Relaxed structures from a DFT study of interstitial Cl in MoS2 (P63/mmc)

They can include metastable forms and reference structures, such as a clean host or a free molecule. Learned potentials proposed many of the starting structures, and made any amorphous part.

A periodic cell (ClMo18S36, charge -1), relaxed in r2SCAN+rVV10:
55
Lattice="9.5196 0 0 4.7598 8.2442 0 0 0 12.4361" pbc="T T T"
Cl 1.614 2.728 0.01
S 4.775 0.909 1.705
S 7.973 0.908 1.706
S 6.377 3.671 1.743
S 4.81 6.389 1.744
S 7.943 6.386 1.745
S 11.135 6.381 1.704
S 1.614 0.832 1.803
S 3.271 3.687 1.802
S 9.487 3.68 1.8
Mo 3.202 1.813 3.294
Mo 6.37 1.813 3.26
Mo 9.54 1.81 3.297
Mo 4.806 4.575 3.34
Mo 7.942 4.575 3.34
Mo 11.134 4.563 3.294
Mo 6.375 7.287 3.342
Mo 9.547 7.309 3.26
Mo 12.717 7.309 3.26
S 4.801 0.893 4.815
S 7.944 0.89 4.816
S 11.135 6.409 4.815
S 1.617 0.905 4.855
S 3.2 3.648 4.855
S 6.377 3.619 4.862
S 9.553 3.647 4.853
S 4.762 6.412 4.862
S 7.99 6.41 4.861
S 3.198 1.816 7.601
S 6.374 1.844 7.593
S 9.55 1.816 7.601
S 4.807 4.573 7.639
S 7.95 4.57 7.641
S 11.133 4.558 7.602
S 6.375 7.298 7.639
S 9.521 7.296 7.595
S 12.747 7.294 7.594
Mo 4.809 0.888 9.115
Mo 7.944 0.887 9.114
Mo 11.135 6.419 9.115
Mo 1.617 0.9 9.161
Mo 6.38 3.65 9.195
Mo 9.548 3.649 9.162
Mo 3.211 3.653 9.158
Mo 4.794 6.399 9.195
Mo 7.963 6.397 9.196
S 3.265 1.783 10.654
S 6.373 1.791 10.712
S 9.479 1.774 10.652
S 4.778 4.555 10.748
S 11.138 4.63 10.654
S 9.567 7.322 10.711
S 12.701 7.318 10.711
S 7.974 4.554 10.751
S 6.375 7.327 10.75

A periodic cell (ClMo18S36, charge +1), relaxed in r2SCAN+rVV10:
55
Lattice="9.5196 0 0 4.7598 8.2442 0 0 0 12.4361" pbc="T T T"
S 7.934 0.923 1.725
S 6.346 3.665 1.723
S 9.526 3.661 1.724
S 4.768 6.41 1.726
S 7.933 6.421 1.723
S 11.102 6.41 1.722
S 1.534 0.886 1.811
S 4.811 0.892 1.796
S 3.178 3.722 1.804
Mo 3.172 1.83 3.306
Mo 6.36 1.835 3.3
Mo 9.499 1.835 3.304
Mo 4.772 4.589 3.302
Mo 7.934 4.58 3.269
Mo 11.094 4.59 3.299
Mo 6.34 7.307 3.305
Mo 9.523 7.313 3.297
Mo 12.69 7.324 3.272
S 1.581 0.913 4.85
S 4.768 0.913 4.846
S 7.93 0.903 4.841
S 3.175 3.673 4.847
S 6.365 3.673 4.836
S 9.51 3.673 4.837
S 4.749 6.417 4.843
S 7.938 6.399 4.837
S 11.116 6.418 4.838
S 3.178 1.831 7.592
S 9.471 1.847 7.614
S 6.394 1.853 7.616
S 4.806 4.61 7.613
S 11.065 4.611 7.611
S 6.336 7.277 7.613
S 9.528 7.278 7.613
S 7.937 4.582 7.67
S 12.689 7.324 7.668
Mo 1.51 0.871 9.103
Mo 4.848 0.867 9.112
Mo 3.175 3.765 9.106
Mo 7.935 0.929 9.209
Mo 6.347 3.664 9.209
Mo 9.532 3.66 9.205
Mo 4.773 6.406 9.208
Mo 7.937 6.426 9.206
Mo 11.094 6.404 9.207
S 3.175 1.834 10.327
S 6.335 1.817 10.749
S 9.535 1.813 10.742
S 4.741 4.574 10.747
S 6.338 7.347 10.743
S 7.938 4.581 10.766
S 11.123 4.575 10.751
S 9.526 7.34 10.754
S 12.689 7.322 10.765
Cl 3.113 1.836 12.235

A periodic cell (ClMo18S36, atomic moments summing to 0.8 μB), relaxed in r2SCAN+rVV10:
55
Lattice="9.5196 0 0 4.7598 8.2442 0 0 0 12.4361" pbc="T T T"
Cl 2.309 1.529 0.014
S 7.955 0.932 1.734
S 6.368 3.676 1.726
S 9.541 3.653 1.732
S 4.789 6.416 1.738
S 7.936 6.429 1.73
S 11.125 6.419 1.713
S 4.771 0.942 1.762
S 3.22 3.675 1.786
S 1.547 0.895 1.983
Mo 6.363 1.837 3.287
Mo 4.784 4.59 3.302
Mo 7.961 4.59 3.276
Mo 11.123 4.586 3.283
Mo 9.535 7.334 3.277
Mo 12.707 7.331 3.274
Mo 3.2 1.846 3.366
Mo 9.492 1.856 3.359
Mo 6.357 7.287 3.363
S 6.384 3.675 4.83
S 11.123 6.421 4.819
S 1.589 0.916 4.909
S 4.805 0.909 4.855
S 7.916 0.902 4.858
S 3.194 3.701 4.864
S 9.536 3.705 4.855
S 4.747 6.406 4.864
S 7.981 6.401 4.853
S 3.202 1.844 7.545
S 9.506 1.847 7.593
S 6.389 1.857 7.589
S 4.809 4.605 7.6
S 7.945 4.586 7.636
S 11.091 4.6 7.599
S 6.36 7.302 7.6
S 9.536 7.295 7.601
S 12.694 7.319 7.626
Mo 1.591 0.916 9.09
Mo 4.821 0.902 9.09
Mo 3.193 3.717 9.096
Mo 7.939 0.917 9.154
Mo 6.364 3.669 9.182
Mo 9.534 3.669 9.172
Mo 4.776 6.419 9.168
Mo 7.95 6.42 9.178
Mo 11.112 6.408 9.179
S 3.244 1.87 10.47
S 6.356 1.823 10.717
S 9.516 1.812 10.67
S 4.764 4.584 10.721
S 7.947 4.582 10.742
S 11.134 4.569 10.723
S 6.349 7.348 10.693
S 9.534 7.349 10.724
S 12.7 7.33 10.73

A periodic cell (ClMo18S36, charge +1), relaxed in r2SCAN+rVV10:
55
Lattice="9.5196 0 0 4.7598 8.2442 0 0 0 12.4361" pbc="T T T"
S 1.559 0.897 1.435
S 4.772 0.909 1.429
S 6.352 3.648 1.429
S 9.477 3.645 1.41
S 3.182 3.655 1.403
S 4.761 6.436 1.438
S 7.913 6.42 1.448
S 11.097 6.447 1.41
S 7.917 0.913 1.457
Mo 11.058 4.596 2.908
Mo 3.161 1.778 2.956
Mo 6.332 1.829 3.01
Mo 9.506 1.824 2.994
Mo 4.788 4.601 2.957
Mo 7.912 4.576 2.982
Mo 6.329 7.329 3.014
Mo 9.508 7.335 2.983
Mo 12.683 7.322 2.996
S 3.171 3.657 4.317
S 9.496 3.678 4.498
S 11.075 6.414 4.503
S 1.583 0.92 4.558
S 4.747 0.907 4.553
S 7.927 0.91 4.563
S 6.344 3.672 4.551
S 4.752 6.404 4.559
S 7.933 6.409 4.555
Cl 11.837 4.156 6.284
S 6.305 1.853 7.942
S 9.485 1.856 7.937
S 7.895 4.589 7.944
S 12.657 7.341 7.939
S 6.311 7.351 7.934
S 9.491 7.357 7.941
S 3.165 1.854 7.993
S 4.738 4.579 8
S 11.078 4.599 8.209
Mo 1.557 0.942 9.501
Mo 4.73 0.927 9.513
Mo 7.911 0.931 9.483
Mo 6.327 3.687 9.514
Mo 9.445 3.655 9.54
Mo 4.732 6.436 9.503
Mo 7.908 6.432 9.486
Mo 11.077 6.491 9.542
Mo 3.19 3.661 9.602
S 6.326 1.841 11.048
S 6.322 7.347 11.039
S 3.143 1.808 11.093
S 9.477 1.823 11.06
S 4.77 4.618 11.093
S 7.887 4.614 11.068
S 11.056 4.608 11.095
S 9.465 7.353 11.069
S 12.68 7.365 11.064

A periodic cell (ClMo18S36, charge +1), relaxed in r2SCAN+rVV10:
55
Lattice="9.5196 0 0 4.7598 8.2442 0 0 0 12.4361" pbc="T T T"
S 1.622 0.888 1.348
S 7.931 0.898 1.344
S 3.216 3.641 1.332
S 6.352 3.634 1.341
S 9.526 3.644 1.318
S 7.945 6.423 1.347
S 11.127 6.422 1.333
S 4.782 0.903 1.366
S 4.795 6.41 1.358
Mo 11.143 4.575 2.843
Mo 3.191 1.812 2.905
Mo 6.361 1.815 2.92
Mo 9.537 1.777 2.869
Mo 4.788 4.568 2.892
Mo 7.916 4.586 2.866
Mo 6.37 7.317 2.922
Mo 9.534 7.313 2.906
Mo 12.715 7.319 2.894
S 9.507 3.633 4.277
S 3.218 3.661 4.408
S 11.143 6.413 4.413
S 1.601 0.91 4.47
S 4.776 0.9 4.475
S 7.959 0.898 4.462
S 6.365 3.66 4.46
S 4.779 6.399 4.467
S 7.955 6.392 4.47
Cl 10.548 4.213 6.302
S 3.198 1.811 7.855
S 6.372 1.805 7.857
S 9.523 1.82 7.909
S 4.786 4.544 7.863
S 7.958 4.527 7.911
S 6.378 7.307 7.852
S 9.549 7.298 7.853
S 12.713 7.307 7.86
S 11.134 4.55 8.189
Mo 1.614 0.9 9.419
Mo 4.775 0.884 9.403
Mo 7.962 0.882 9.426
Mo 6.367 3.644 9.426
Mo 4.789 6.388 9.404
Mo 7.966 6.386 9.418
Mo 3.266 3.599 9.475
Mo 9.494 3.609 9.532
Mo 11.132 6.463 9.468
S 3.209 1.769 10.99
S 6.357 1.795 10.961
S 9.537 1.758 11.013
S 4.813 4.574 10.993
S 7.912 4.572 11.013
S 11.153 4.567 11.018
S 6.372 7.303 10.953
S 9.521 7.325 10.988
S 12.749 7.313 10.99

A periodic cell (ClMo38S76, charge -1), relaxed in r2SCAN+rVV10:
115
Lattice="-11.1062 -8.2442 0 1.5866 -13.7404 0 -3.1732 -5.4962 12.4361" pbc="T T T"
Cl -7.931 -19.234 0
S -7.932 -15.612 1.641
S -4.756 -15.595 1.634
S -1.574 -15.563 1.606
S -9.516 -12.834 1.605
S -6.348 -12.836 1.592
S -3.156 -12.816 1.593
S 0.039 -12.8 1.642
S -11.086 -10.062 1.637
S -7.952 -10.063 1.632
S -4.769 -10.062 1.593
S -1.565 -10.06 1.633
S -6.382 -7.304 1.64
S -3.183 -7.321 1.605
S 0.002 -7.348 1.637
S -4.779 -4.567 1.638
S -1.585 -4.579 1.596
S -7.933 -21.128 1.762
S -9.571 -18.286 1.764
S -6.291 -18.285 1.764
Mo -4.758 -11.905 3.14
Mo -9.517 -14.656 3.177
Mo -6.342 -14.654 3.171
Mo 0.003 -14.652 3.178
Mo -3.168 -14.643 3.159
Mo -11.107 -11.915 3.163
Mo -7.924 -11.915 3.16
Mo -1.586 -11.901 3.172
Mo -6.347 -9.16 3.171
Mo -3.182 -9.159 3.16
Mo -4.761 -6.41 3.176
Mo -1.591 -6.404 3.162
Mo -3.164 -3.661 3.164
Mo -9.524 -20.151 3.262
Mo -6.341 -20.153 3.259
Mo -7.932 -17.394 3.261
Mo -4.724 -17.381 3.263
Mo -9.517 -9.198 3.262
Mo -0.034 -9.137 3.263
S -1.591 -15.568 4.713
S -9.512 -12.82 4.715
S -6.332 -12.817 4.707
S -3.181 -12.814 4.707
S -4.76 -10.086 4.708
S -3.172 -7.331 4.714
S -1.585 -4.579 4.713
S -7.931 -21.09 4.813
S -9.539 -18.304 4.815
S -6.325 -18.308 4.814
S -3.125 -18.332 4.754
S -11.119 -15.522 4.754
S -7.927 -15.532 4.755
S -4.744 -15.52 4.751
S -0.032 -12.836 4.755
S -11.136 -10.111 4.752
S -7.896 -10.112 4.751
S -1.637 -10.083 4.753
S -6.317 -7.347 4.754
S -11.106 -22.874 7.624
S -1.605 -17.413 7.623
S -11.085 -11.921 7.622
S -6.34 -20.154 7.725
S -9.486 -20.116 7.685
S -11.111 -17.405 7.721
S -7.932 -17.402 7.724
S -4.807 -17.39 7.683
S -12.698 -14.692 7.681
S -9.503 -14.703 7.681
S -6.345 -14.649 7.723
S -3.201 -14.633 7.684
S -7.881 -11.896 7.684
S -4.757 -11.895 7.73
S -1.623 -11.87 7.687
S -6.335 -9.166 7.731
S -3.185 -9.164 7.73
S -9.485 -9.145 7.683
S -4.776 -6.46 7.686
Mo -9.514 -23.814 9.176
Mo -11.106 -21.027 9.176
Mo -3.207 -18.339 9.174
Mo -1.591 -15.568 9.179
Mo -12.692 -12.83 9.175
Mo -9.483 -12.844 9.173
Mo -7.933 -21.07 9.26
Mo -12.699 -18.31 9.277
Mo -9.517 -18.312 9.274
Mo -6.354 -18.32 9.274
Mo -11.106 -15.569 9.258
Mo -7.926 -15.577 9.274
Mo -4.756 -15.571 9.26
Mo -6.335 -12.822 9.277
Mo -3.171 -12.821 9.267
Mo -7.932 -10.079 9.265
Mo -4.759 -10.076 9.298
Mo -6.35 -7.338 9.279
Mo -3.176 -7.327 9.265
S -11.104 -22.837 10.675
S -1.639 -17.436 10.674
S -11.052 -11.94 10.672
S -7.971 -22.922 10.796
S -12.671 -20.161 10.805
S -9.538 -20.163 10.801
S -6.356 -20.159 10.832
S -11.107 -17.39 10.83
S -7.933 -17.403 10.841
S -4.739 -17.414 10.799
S -6.334 -14.66 10.831
S -3.136 -14.678 10.798
S -12.691 -14.613 10.795
S -9.52 -14.633 10.799
S -7.952 -11.921 10.803
S -4.749 -11.918 10.845
S -6.361 -9.165 10.845
S -3.169 -9.144 10.844
S -4.761 -6.386 10.804

A periodic cell (ClMo38S76, charge +1), relaxed in r2SCAN+rVV10:
115
Lattice="-11.1062 -8.2442 0 1.5866 -13.7404 0 -3.1732 -5.4962 12.4361" pbc="T T T"
S -7.931 -15.591 1.627
S -4.758 -15.589 1.628
S -1.582 -15.571 1.608
S -9.516 -12.821 1.603
S -6.349 -12.828 1.607
S -3.173 -12.823 1.599
S 0.014 -12.812 1.629
S -11.092 -10.065 1.629
S -4.776 -10.068 1.627
S -1.589 -10.071 1.608
S -3.191 -7.322 1.626
S 0.001 -7.333 1.602
S -4.778 -4.589 1.65
S -1.592 -4.579 1.603
S -9.502 -18.329 1.651
S -7.934 -10.055 1.651
S -6.308 -7.351 1.747
S -7.978 -21.093 1.758
S -6.345 -18.27 1.753
Mo -9.543 -20.144 3.238
Mo -7.947 -17.389 3.236
Mo -4.744 -17.387 3.236
Mo -9.52 -14.654 3.16
Mo -6.344 -14.656 3.172
Mo -3.171 -14.651 3.162
Mo -0.002 -14.653 3.174
Mo -11.109 -11.912 3.161
Mo -7.932 -11.912 3.17
Mo -4.758 -11.912 3.162
Mo -1.593 -11.906 3.163
Mo -9.527 -9.181 3.238
Mo -6.34 -9.18 3.234
Mo -3.174 -9.162 3.172
Mo -0.003 -9.158 3.171
Mo -4.741 -6.408 3.232
Mo -1.585 -6.414 3.159
Mo -3.172 -3.663 3.17
Mo -6.346 -20.151 3.265
S -11.107 -15.566 4.712
S -1.59 -15.568 4.716
S -7.938 -15.538 4.741
S -4.75 -15.537 4.745
S -9.524 -12.829 4.712
S -6.34 -12.826 4.717
S -3.174 -12.823 4.715
S -0.036 -12.829 4.744
S -11.134 -10.099 4.742
S -4.735 -10.101 4.743
S -1.59 -10.077 4.719
S -3.144 -7.34 4.74
S -1.583 -4.585 4.712
S -7.953 -21.075 4.798
S -9.55 -18.3 4.77
S -6.345 -18.297 4.799
S -3.145 -18.306 4.765
S -7.931 -10.111 4.765
S -6.327 -7.339 4.797
S -11.165 -22.826 7.626
S -1.678 -17.386 7.625
S -9.487 -14.744 7.629
S -11.103 -11.91 7.567
S -7.839 -11.897 7.631
S -9.458 -9.09 7.63
S -1.619 -6.502 7.625
S -9.519 -20.127 7.723
S -6.331 -20.132 7.733
S -11.111 -17.432 7.723
S -7.924 -17.427 7.733
S -4.785 -17.4 7.731
S -6.326 -14.669 7.722
S -3.195 -14.638 7.721
S -4.733 -11.906 7.732
S -1.603 -11.886 7.731
S -6.32 -9.152 7.724
S -3.184 -9.186 7.731
S -4.781 -6.424 7.721
Mo -9.52 -23.707 9.088
Mo -12.788 -12.879 9.084
Mo -9.424 -12.88 9.093
Mo -11.107 -15.568 9.223
Mo -1.582 -15.573 9.221
Mo -7.936 -10.081 9.225
Mo -11.117 -21.053 9.26
Mo -7.922 -21.056 9.261
Mo -12.699 -18.315 9.296
Mo -9.518 -18.315 9.29
Mo -6.346 -18.32 9.302
Mo -3.189 -18.317 9.258
Mo -7.927 -15.588 9.262
Mo -4.755 -15.575 9.289
Mo -6.327 -12.823 9.263
Mo -3.166 -12.821 9.296
Mo -4.76 -10.084 9.296
Mo -6.351 -7.33 9.29
Mo -3.18 -7.345 9.259
S -11.108 -11.908 10.284
S -11.075 -22.917 10.754
S -7.965 -22.921 10.757
S -12.682 -20.151 10.85
S -9.521 -20.158 10.83
S -11.107 -17.368 10.829
S -4.748 -17.405 10.849
S -1.554 -17.422 10.752
S -6.349 -14.654 10.831
S -3.14 -14.675 10.828
S -12.694 -14.619 10.753
S -9.521 -14.622 10.759
S -7.962 -11.927 10.759
S -6.378 -9.179 10.829
S -3.18 -9.151 10.85
S -4.754 -6.409 10.829
S -6.352 -20.161 10.85
S -7.937 -17.395 10.851
S -4.762 -11.919 10.851
Cl -11.155 -11.906 12.187

A periodic cell (ClMo38S76, atomic moments summing to 0.8 μB), relaxed in r2SCAN+rVV10:
115
Lattice="-11.1062 -8.2442 0 1.5866 -13.7404 0 -3.1732 -5.4962 12.4361" pbc="T T T"
Cl -8.8 -6.746 0.002
S -7.922 -15.609 1.615
S -4.751 -15.593 1.611
S -1.561 -15.561 1.611
S -9.51 -12.816 1.602
S -6.349 -12.823 1.59
S -3.163 -12.817 1.589
S -4.785 -10.054 1.61
S -1.575 -10.075 1.604
S -3.194 -7.32 1.601
S 0.009 -7.34 1.588
S -4.773 -4.583 1.635
S -1.583 -4.571 1.592
S -9.498 -18.356 1.68
S -6.321 -18.334 1.743
S 0.033 -12.81 1.667
S -11.08 -10.055 1.666
S -7.956 -10.044 1.675
S -6.373 -7.302 1.72
S -7.983 -21.093 1.971
Mo -9.514 -14.658 3.146
Mo -4.758 -11.907 3.143
Mo -1.583 -6.413 3.139
Mo -7.927 -17.398 3.231
Mo -4.74 -17.385 3.224
Mo -6.337 -14.655 3.152
Mo 0.002 -14.653 3.204
Mo -3.169 -14.647 3.151
Mo -11.108 -11.919 3.17
Mo -7.92 -11.917 3.171
Mo -1.596 -11.904 3.17
Mo -6.342 -9.159 3.22
Mo -3.172 -9.157 3.151
Mo 0 -9.15 3.174
Mo -4.746 -6.409 3.207
Mo -3.167 -3.663 3.16
Mo -9.565 -20.129 3.327
Mo -6.325 -20.139 3.349
Mo -9.526 -9.21 3.328
S -3.139 -18.311 4.747
S -11.107 -15.554 4.701
S -1.604 -15.576 4.718
S -7.927 -15.536 4.724
S -4.747 -15.532 4.728
S -9.513 -12.842 4.708
S -6.327 -12.832 4.705
S -3.187 -12.82 4.706
S -4.732 -10.094 4.72
S -1.597 -10.066 4.713
S -3.142 -7.338 4.715
S -1.588 -4.598 4.703
S -9.544 -18.257 4.799
S -6.327 -18.26 4.823
S -0.073 -12.833 4.789
S -11.152 -10.132 4.786
S -7.89 -10.13 4.791
S -6.286 -7.347 4.812
S -7.951 -21.076 4.894
S -11.086 -11.904 7.542
S -11.146 -22.847 7.641
S -1.646 -17.39 7.614
S -9.498 -14.723 7.64
S -7.857 -11.901 7.645
S -1.603 -6.475 7.623
S -9.526 -20.135 7.729
S -6.344 -20.14 7.732
S -11.113 -17.439 7.719
S -7.937 -17.425 7.733
S -4.798 -17.396 7.709
S -6.339 -14.666 7.719
S -3.202 -14.635 7.709
S -4.743 -11.908 7.73
S -1.604 -11.896 7.733
S -6.326 -9.16 7.72
S -3.182 -9.193 7.719
S -9.472 -9.11 7.651
S -4.787 -6.434 7.689
Mo -9.516 -23.771 9.111
Mo -12.714 -12.838 9.087
Mo -9.469 -12.848 9.105
Mo -3.197 -18.328 9.213
Mo -11.111 -15.576 9.216
Mo -1.593 -15.573 9.205
Mo -7.932 -10.083 9.233
Mo -3.185 -7.341 9.228
Mo -11.117 -21.062 9.265
Mo -7.931 -21.062 9.266
Mo -12.7 -18.322 9.291
Mo -9.525 -18.32 9.293
Mo -6.352 -18.322 9.292
Mo -7.934 -15.585 9.261
Mo -4.762 -15.577 9.276
Mo -6.333 -12.829 9.264
Mo -3.174 -12.826 9.291
Mo -4.762 -10.084 9.29
Mo -6.351 -7.334 9.276
S -11.056 -11.882 10.466
S -1.585 -17.432 10.693
S -12.704 -14.622 10.716
S -11.086 -22.938 10.757
S -7.96 -22.926 10.769
S -12.689 -20.158 10.848
S -9.527 -20.165 10.836
S -6.35 -20.163 10.842
S -11.114 -17.37 10.828
S -7.939 -17.395 10.847
S -4.741 -17.414 10.825
S -6.354 -14.66 10.827
S -3.148 -14.683 10.818
S -9.535 -14.62 10.76
S -7.961 -11.925 10.769
S -4.768 -11.918 10.848
S -6.372 -9.174 10.827
S -3.18 -9.139 10.834
S -4.75 -6.403 10.801

A periodic cell (ClMo38S76, charge +1), relaxed in r2SCAN+rVV10:
115
Lattice="-11.1062 -8.2442 0 1.5866 -13.7404 0 -3.1732 -5.4962 12.4361" pbc="T T T"
S -9.489 -12.849 1.38
S -11.113 -10.029 1.399
S -7.894 -10.046 1.443
S -0.011 -7.385 1.437
S -1.633 -4.608 1.398
S -7.917 -21.054 1.494
S -9.507 -18.34 1.507
S -6.332 -18.343 1.515
S -7.888 -15.627 1.458
S -4.748 -15.589 1.501
S -1.611 -15.562 1.457
S -6.28 -12.842 1.457
S -3.155 -12.827 1.505
S 0.001 -12.799 1.484
S -4.734 -10.085 1.513
S -1.582 -10.093 1.511
S -3.181 -7.359 1.494
S -6.331 -7.333 1.515
S -4.786 -4.6 1.489
Mo -9.511 -14.721 2.949
Mo -11.138 -11.893 2.882
Mo -6.338 -14.664 3.034
Mo -0.005 -14.648 2.993
Mo -7.876 -11.889 2.95
Mo -9.508 -9.167 2.996
Mo -1.576 -6.424 2.994
Mo -3.184 -3.667 2.993
Mo -9.509 -20.165 3.059
Mo -6.332 -20.164 3.072
Mo -7.915 -17.423 3.059
Mo -4.754 -17.415 3.066
Mo -3.166 -14.661 3.051
Mo -4.739 -11.919 3.059
Mo -1.574 -11.914 3.067
Mo -6.33 -9.164 3.057
Mo -3.157 -9.17 3.072
Mo 0.008 -9.176 3.053
Mo -4.746 -6.419 3.063
S -9.509 -12.836 4.295
S -11.124 -10.09 4.488
S -1.587 -4.566 4.488
S -7.926 -21.11 4.604
S -9.508 -18.335 4.618
S -6.336 -18.334 4.631
S -3.146 -18.317 4.604
S -11.089 -15.565 4.563
S -7.94 -15.573 4.577
S -4.759 -15.573 4.61
S -1.567 -15.589 4.574
S 0.011 -12.856 4.603
S -6.353 -12.827 4.578
S -3.161 -12.84 4.622
S -7.936 -10.102 4.566
S -4.749 -10.088 4.624
S -1.568 -10.086 4.627
S -6.326 -7.341 4.626
S -3.136 -7.32 4.605
Cl -10.361 -12.34 6.258
S -9.529 -20.137 7.817
S -6.363 -20.142 7.808
S -11.112 -17.362 7.831
S -7.943 -17.372 7.832
S -4.772 -17.389 7.814
S -3.173 -14.656 7.825
S -4.786 -11.913 7.83
S -1.596 -11.895 7.803
S -6.384 -9.171 7.831
S -3.193 -9.148 7.808
S -4.771 -6.401 7.811
S -11.099 -22.899 7.859
S -1.581 -17.402 7.858
S -12.691 -14.632 7.87
S -9.5 -14.636 7.949
S -6.365 -14.64 7.862
S -7.937 -11.928 7.948
S -9.535 -9.166 7.874
S -11.11 -11.901 8.178
Mo -7.939 -21.052 9.383
Mo -11.124 -21.049 9.376
Mo -12.707 -18.309 9.362
Mo -9.529 -18.308 9.376
Mo -6.358 -18.314 9.368
Mo -3.195 -18.31 9.377
Mo -11.117 -15.565 9.44
Mo -7.927 -15.581 9.443
Mo -4.766 -15.568 9.384
Mo -1.594 -15.565 9.403
Mo -6.334 -12.82 9.442
Mo -3.178 -12.814 9.368
Mo -7.943 -10.066 9.442
Mo -4.772 -10.071 9.371
Mo -6.362 -7.319 9.364
Mo -3.189 -7.327 9.378
Mo -9.527 -23.742 9.491
Mo -12.758 -12.849 9.49
Mo -9.478 -12.845 9.569
S -12.707 -20.129 10.92
S -9.532 -20.132 10.929
S -6.349 -20.135 10.926
S -11.122 -17.42 10.941
S -4.778 -17.401 10.931
S -3.184 -14.639 10.935
S -4.731 -11.888 10.946
S -3.188 -9.157 10.92
S -6.337 -9.131 10.941
S -4.786 -6.405 10.922
S -11.153 -22.842 10.981
S -7.918 -22.84 11.001
S -7.933 -17.431 10.951
S -1.657 -17.387 10.982
S -12.733 -14.691 10.995
S -9.511 -14.711 11.043
S -6.321 -14.667 10.979
S -7.878 -11.879 11.044
S -11.139 -11.883 11.058

A periodic cell (ClMo38S76, charge +1), relaxed in r2SCAN+rVV10:
115
Lattice="-11.1062 -8.2442 0 1.5866 -13.7404 0 -3.1732 -5.4962 12.4361" pbc="T T T"
S -1.618 -15.528 1.441
S -9.48 -12.832 1.406
S -11.104 -10.025 1.413
S 0.016 -7.367 1.438
S -1.61 -4.587 1.384
S -7.931 -21.029 1.49
S -9.521 -18.32 1.513
S -6.361 -18.312 1.513
S -7.917 -15.584 1.488
S -4.771 -15.562 1.504
S -6.317 -12.83 1.482
S -3.179 -12.81 1.508
S -0.013 -12.793 1.493
S -7.904 -10.055 1.464
S -4.758 -10.082 1.507
S -1.593 -10.084 1.507
S -3.206 -7.366 1.458
S -6.356 -7.322 1.504
S -4.814 -4.58 1.46
Mo -11.083 -11.887 2.906
Mo -1.587 -6.45 2.949
Mo -9.52 -14.655 2.992
Mo -0.008 -14.645 2.998
Mo -7.915 -11.898 2.994
Mo -9.508 -9.139 2.997
Mo -4.761 -6.404 3.033
Mo -3.214 -3.633 2.951
Mo -9.523 -20.148 3.061
Mo -6.348 -20.14 3.066
Mo -7.939 -17.398 3.069
Mo -4.772 -17.396 3.056
Mo -6.351 -14.647 3.056
Mo -3.179 -14.643 3.051
Mo -4.76 -11.904 3.066
Mo -1.592 -11.903 3.069
Mo -6.342 -9.153 3.054
Mo -3.179 -9.162 3.057
Mo -0.001 -9.159 3.052
S -1.611 -4.587 4.341
S -9.508 -12.805 4.489
S -11.089 -10.066 4.493
S -7.934 -21.082 4.604
S -9.531 -18.318 4.623
S -6.351 -18.311 4.628
S -3.159 -18.304 4.576
S -4.766 -15.564 4.615
S -1.579 -15.584 4.565
S -11.117 -15.545 4.562
S -7.96 -15.549 4.6
S -6.369 -12.81 4.601
S -3.179 -12.826 4.625
S -0.002 -12.846 4.605
S -7.947 -10.078 4.577
S -4.766 -10.07 4.622
S -1.59 -10.069 4.621
S -6.337 -7.318 4.612
S -3.158 -7.311 4.575
Cl -11.699 -12.251 6.368
S -9.517 -20.157 7.814
S -6.339 -20.159 7.809
S -11.105 -17.374 7.83
S -7.927 -17.405 7.806
S -4.737 -17.419 7.828
S -6.338 -14.666 7.818
S -3.139 -14.685 7.833
S -4.752 -11.921 7.802
S -1.575 -11.908 7.807
S -6.36 -9.174 7.823
S -3.174 -9.147 7.824
S -11.092 -22.921 7.881
S -1.576 -17.442 7.947
S -12.714 -14.64 7.944
S -9.522 -14.646 7.879
S -7.946 -11.925 7.865
S -9.534 -9.176 7.866
S -4.747 -6.411 7.854
S -11.113 -11.92 8.25
Mo -11.11 -21.064 9.384
Mo -7.922 -21.064 9.378
Mo -12.691 -18.324 9.369
Mo -9.514 -18.323 9.364
Mo -6.345 -18.326 9.365
Mo -3.192 -18.329 9.436
Mo -11.101 -15.579 9.441
Mo -7.925 -15.592 9.386
Mo -4.753 -15.583 9.375
Mo -1.582 -15.579 9.445
Mo -6.329 -12.831 9.378
Mo -3.165 -12.831 9.362
Mo -7.932 -10.085 9.409
Mo -4.757 -10.092 9.365
Mo -3.184 -7.353 9.433
Mo -6.35 -7.336 9.377
Mo -9.518 -23.74 9.509
Mo -9.444 -12.875 9.507
Mo -12.756 -12.869 9.59
S -12.695 -20.147 10.923
S -9.512 -20.14 10.927
S -6.342 -20.144 10.927
S -11.096 -17.437 10.94
S -7.924 -17.424 10.927
S -4.792 -17.4 10.949
S -6.329 -14.669 10.931
S -3.189 -14.644 10.943
S -4.739 -11.918 10.921
S -6.331 -9.166 10.931
S -3.178 -9.203 10.941
S -11.134 -22.846 11.01
S -7.886 -22.846 10.992
S -12.706 -14.741 11.047
S -9.48 -14.72 11.008
S -7.857 -11.906 10.99
S -4.791 -6.436 10.967
S -1.659 -17.388 11.053
S -11.076 -11.898 11.069
